Magnetic moments of Sr3CaFe4O8 (Pmmm)

The starting structure is that of Sr3CaCu4O8 (Pmmm), with Cu replaced by Fe.

Method
VASP relaxed the atoms and the lattice in PBE+U, with PBE PAW potentials (O, Ca_pv, Fe_pv, Sr_sv), a 520 eV cutoff, Gaussian smearing of 0.05 eV, U = 5.3 eV on Fe d and 7×6×2 k-points along the computed cell's own vectors. r2SCAN was run once at that geometry, with no U, from the same starting spins. The spins are collinear and spin–orbit coupling is left out, so no moment has an orbital part. An atom's moment is the part within a sphere round it, so the atoms' moments needn't add up to the cell's. In a test, such moments on V to Ni lay typically 0.2 to 0.4 μB from measured ordered moments. In a test, a search of spin orders like the one below ended with antiparallel spins for three in four known antiferromagnets, and with parallel ones for seven in eight ferromagnets.

Computing times, on virtual CPUs of a shared server
Method | k-points | Work | Runs | Total CPU time
PBE+U (VASP) | 7×6×2 | 1 cell of 16 atoms, relaxed | 6 | 2.7 h
r2SCAN (VASP) | 7×6×2 | 1 cell of 16 atoms, fixed geometry | 1 | 49 min
A total includes any relaxation, mostly from another method's geometry, and further runs for band edges, spin states, other properties or references, whose cells and meshes can differ.

A machine-learned potential finds that the relaxed structure, once disturbed, distorts and gains about 12 meV per atom or more. The PBE+U formation energy is against the pure elements, each relaxed by the same method but with no U on Fe. It includes the fitted corrections of Wang et al. (2021) that the Materials Project uses: −0.687 eV for each O and −2.256 eV for each Fe. In a test on known compounds, such values lay typically 0.05 eV per atom from measured enthalpies, and over 0.18 in one case of ten. It doesn't show whether the crystal is stable against other compounds.

Results
Property | Method and value
Net spin moment of the 16-atom cell | PBE+U gives 0.00 μB, r2SCAN gives 0.00 μB
Formation energy | PBE+U gives −2.295 eV/atom
Volume | PBE+U gives 14.01 Å³ per atom

In PBE+U the state given has antiparallel spins that cancel, and a gap at the computed k-points. Its spins started with sizes of 5 μB on Fe. The crystal was first relaxed from a start with parallel spins, and two other patterns of signs were then tried at that geometry. The lower lay 42 meV per atom of Fe below the first state, so it was relaxed in its turn and is the one given. The first had parallel spins, with a net moment of 16.00 μB for this cell. An order that wasn't tried may lie lower. The relaxation kept the symmetry of the atoms and their starting spins. Any distortions of under 0.02 Å were then averaged out.

Structure
The crystal is orthorhombic (Pmmm). Its 16-atom cell in JSON:
{"lattice_angstrom": [[3.4187, 0.0, 0.0], [0.0, 4.0489, 0.0], [0.0, 0.0, 16.191]], "species": ["O", "O", "O", "O", "O", "O", "O", "O", "Ca", "Fe", "Fe", "Fe", "Fe", "Sr", "Sr", "Sr"], "fractional": [[0.0, 0.5, 0.8808], [0.0, 0.5, 0.1192], [0.0, 0.5, 0.3736], [0.0, 0.5, 0.6264], [0.0, 0.0, 0.0], [0.0, 0.0, 0.2478], [0.0, 0.0, 0.5], [0.0, 0.0, 0.7522], [0.5, 0.5, 0.0], [0.0, 0.0, 0.8778], [0.0, 0.0, 0.1222], [0.0, 0.0, 0.3738], [0.0, 0.0, 0.6262], [0.5, 0.5, 0.2472], [0.5, 0.5, 0.5], [0.5, 0.5, 0.7528]]}

Spin moments in μB, in the same order of atoms:
PBE+U: 0.08 −0.08 0.08 −0.08 0.00 0.00 0.00 0.00 0.00 3.70 −3.70 3.70 −3.70 0.00 0.00 0.00
r2SCAN: 0.14 −0.14 0.15 −0.15 0.00 0.00 0.00 0.00 0.00 3.58 −3.58 3.58 −3.58 0.00 0.00 0.00